Relaxed structures: K5AuSb2

Films of K5AuSb2 with (10-10) faces were cut to different thicknesses. Each has the bulk's composition, and bare surfaces. Indices refer to the conventional cell of the ordered crystal (R-3m). The in-plane lattice was held at the bulk's, and all atoms relaxed.

The (10-10) surface of K5AuSb2 (R-3m), 6.9 Å film, relaxed in PBE (Quantum ESPRESSO):
32
Lattice="5.9733 0 0 0 29.0273 0 0 0 18.2019" pbc="T T F"
K 0 10.406 4.894
Sb 2.987 12.426 5.985
K 2.987 4.146 6.344
Au 2.987 9.88 6.498
K 2.987 28.414 6.526
K 2.987 15.737 6.614
K 2.987 23.834 6.743
Sb 2.987 7.338 6.964
K 2.987 19.938 7.026
K 0 13.27 7.877
K 0 1.748 8.083
K 0 25.84 8.051
Sb 0 22.228 8.263
Au 0 19.55 8.432
K 0 8.319 8.544
Sb 0 16.903 8.539
Sb 2.987 2.449 9.663
K 2.987 11.032 9.658
Au 2.987 28.829 9.77
Sb 2.987 26.151 9.939
K 2.987 17.604 10.119
K 2.987 22.539 10.151
K 2.987 6.082 10.325
Sb 0 12.014 11.237
K 0 28.441 11.176
K 0 24.545 11.459
K 0 3.615 11.588
Au 0 9.471 11.704
K 0 19.964 11.676
K 0 15.205 11.858
Sb 0 6.925 12.216
K 2.987 8.946 13.308
